Relaxed structures: WMoS2Se2

Sheets with different numbers of (001) layers were taken from layered WMoS2Se2, stacked as in the bulk. Indices refer to the conventional cell of the ordered crystal (Pm). On the hexagonal axes of the simpler crystal in which Mo and W aren't told apart, (001) is of the type {0001}. Each sheet stands free in vacuum, and its atoms and in-plane lattice relaxed.

WMoS2Se2 (Pm), relaxed in PBE+D3(BJ) (VASP):
{"group": "Pm", "cell": {"a": 5.576, "b": 3.219, "c": 6.431, "beta": 106.79}, "sites": [["Mo", "1a", 0.0044, 0, 0.0103], ["S", "1a", 0.753, 0, 0.2593], ["S", "1b", 0.2532, 0.5, 0.2592], ["Se", "1a", 0.5779, 0, 0.7322], ["Se", "1b", 0.0769, 0.5, 0.7318], ["W", "1b", 0.5027, 0.5, 0.0112]]}

A sheet of WMoS2Se2 (Pm), 2 layers, relaxed in PBE+D3(BJ) (VASP):
12
Lattice="3.2191 0 0 0 5.5765 0 0 0 22.4038" pbc="T T F"
S 1.61 0.931 6.481
S 0 3.718 6.479
Mo 0 0.006 8.021
W 1.61 2.783 8.013
Se 1.61 0.928 9.732
Se 0 3.721 9.73
S 1.61 2.789 12.671
S 0 5.576 12.67
Mo 0 1.864 14.208
W 1.61 4.641 14.2
Se 0 0.002 15.919
Se 1.61 2.787 15.922
